Orthorhombic IrNiAg2Al6 from first principles

This crystal was derived from RuNiAg2Al6 (Amm2; itself made from Ru2Al3 by substitution) by replacing Ru by Ir.

Our DFT code relaxed the cell in r2SCAN, with our DFT code's soft PAW datasets, plane waves to 500 eV, Gaussian smearing of 0.1 eV. A copy was also relaxed with the machine-learned potential PET-OMat-S.

Computing times, on virtual CPUs of a shared AMD EPYC server
Method | k-points | One run
r2SCAN (our DFT code) | 7×7×7 | 84 s on 1 CPU
r2SCAN (VASP) | 7×7×7 | not given
r2SCAN (our DFT code, second run) | 7×7×7 | 61 s on 1 CPU
HSE06 (our DFT code) | 7×7×7 | 56 s on 8 CPUs
HISS (our DFT code) | 7×7×7 | 68 s on 8 CPUs
PET-OMat-S | n/a | under 1 s on 1 CPU
One run is the wall time to compute the 10-atom cell from scratch, at fixed geometry with those k-points, plus any analysis of its bands, orbitals and charges, which differs between methods.

A machine-learned potential finds that this structure, once disturbed, distorts and gains at least 37 meV per atom. The properties listed below are for a state with no moment on Ni. The density of states is a broadened average over interpolated bands, and can be 20% or more from the value at the Fermi level itself.

The crystal is orthorhombic (Amm2). Its primitive cell in fractional coordinates:
a, b, c = 4.555, 7.405, 7.405 Å; α, β, γ = 35.96°, 90°, 90°
Al 0 0.0021 0.0021
Al 0 0.1983 0.1983
Al 0 0.8065 0.8065
Al 0.5 0.4978 0.4978
Al 0.5 0.6905 0.6905
Al 0.5 0.2991 0.2991
Ni 0.5 0.1134 0.1134
Ir 0 0.3888 0.3888
Ag 0 0.6008 0.6008
Ag 0.5 0.9027 0.9027

Method | Formation energy (eV/atom) | Volume per atom (Å³) | Density of states at E_F (states/eV per atom)
r2SCAN | −0.292 | 14.67 | 0.22
PET-OMat-S | −0.284 | 15.06 | n/a

It has no band gap in r2SCAN. It has none in HSE06 or HISS either.

At 0 K, PET-OMat-S finds it unstable, with imaginary vibration at the zone centre (down to 79i cm⁻¹).